Relaxed structures: GaAlS3

Sheets with different numbers of (010) layers were taken from layered GaAlS3, stacked as in the bulk. Indices refer to the conventional cell of the ordered crystal (Cmc21). Each sheet stands free in vacuum, and its atoms and in-plane lattice relaxed.

A sheet of GaAlS3 (Cmc21), 1 layer, relaxed in HSE06+D3 (VASP):
10
Lattice="5.8605 0 0 0 3.5867 0 0 0 19.8199" pbc="T T F"
S 3.94 1.793 6.539
S 0.721 0 7.344
Ga 2.933 0 7.482
Al 5.506 1.793 8.437
S 4.127 0 9.474
S 1.197 1.793 10.346
Al 2.576 0 11.383
Ga 0.002 1.793 12.338
S 3.651 1.793 12.476
S 1.009 0 13.281

A sheet of GaAlS3 (Cmc21), 1 layer, relaxed in rVV10 (our DFT code):
10
Lattice="5.9564 0 0 0 3.6433 0 0 0 19.8199" pbc="T T F"
S 4.004 1.822 6.498
S 0.724 0 7.292
Ga 2.97 0 7.451
Al 5.611 1.822 8.418
S 4.199 0 9.475
S 1.221 1.822 10.345
Al 2.633 0 11.402
Ga 5.949 1.822 12.369
S 3.702 1.822 12.528
S 1.026 0 13.322

A sheet of GaAlS3 (Cmc21), 1 layer, relaxed in r2SCAN+D3(BJ) (our DFT code):
10
Lattice="5.8736 0 0 0 3.5888 0 0 0 19.8199" pbc="T T F"
S 3.939 1.794 6.541
S 0.728 0 7.336
Ga 2.937 0 7.49
Al 5.523 1.794 8.433
S 4.138 0 9.48
S 1.201 1.794 10.34
Al 2.587 0 11.386
Ga 0 1.794 12.33
S 3.664 1.794 12.484
S 1.002 0 13.279

A sheet of GaAlS3 (Cmc21), 2 layers, relaxed in HSE06+D3 (VASP):
20
Lattice="5.8587 0 0 0 3.5886 0 0 0 29.0849" pbc="T T F"
S 3.938 1.794 6.462
S 0.72 0 7.268
Ga 2.931 0 7.403
Al 5.504 1.794 8.36
S 4.125 0 9.396
S 1.192 1.794 10.27
Al 2.575 0 11.301
Ga 0.002 1.794 12.268
S 3.65 1.794 12.391
S 1.017 0 13.197
S 3.946 0 15.888
S 0.72 1.794 16.694
Ga 2.931 1.794 16.817
Al 5.504 0 17.784
S 4.122 1.794 18.815
S 1.195 0 19.689
Al 2.575 1.794 20.725
Ga 0.002 0 21.682
S 3.649 0 21.817
S 1.009 1.794 22.623

A sheet of GaAlS3 (Cmc21), 2 layers, relaxed in rVV10 (our DFT code):
20
Lattice="5.9538 0 0 0 3.6493 0 0 0 29.0849" pbc="T T F"
S 4.002 1.825 6.497
S 0.722 0 7.292
Ga 2.969 0 7.447
Al 5.609 1.825 8.418
S 4.195 0 9.472
S 1.212 1.825 10.347
Al 2.633 0 11.39
Ga 5.947 1.825 12.38
S 3.698 1.825 12.516
S 1.037 0 13.317
S 4.014 0 15.768
S 0.721 1.825 16.569
Ga 2.97 1.825 16.705
Al 5.61 0 17.695
S 4.189 1.825 18.738
S 1.218 0 19.613
Al 2.632 1.825 20.667
Ga 5.946 0 21.638
S 3.699 0 21.793
S 1.025 1.825 22.588

A sheet of GaAlS3 (Cmc21), 2 layers, relaxed in r2SCAN+D3(BJ) (our DFT code):
20
Lattice="5.8693 0 0 0 3.5912 0 0 0 29.0849" pbc="T T F"
S 3.935 1.796 6.552
S 0.725 0 7.348
Ga 2.934 0 7.499
Al 5.518 1.796 8.446
S 4.133 0 9.49
S 1.194 1.796 10.355
Al 2.585 0 11.39
Ga 0.001 1.796 12.354
S 3.661 1.796 12.485
S 1.014 0 13.287
S 3.948 0 15.798
S 0.726 1.796 16.6
Ga 2.936 1.796 16.731
Al 5.519 0 17.695
S 4.129 1.796 18.729
S 1.199 0 19.595
Al 2.584 1.796 20.638
Ga 5.869 0 21.586
S 3.66 0 21.737
S 1 1.796 22.533
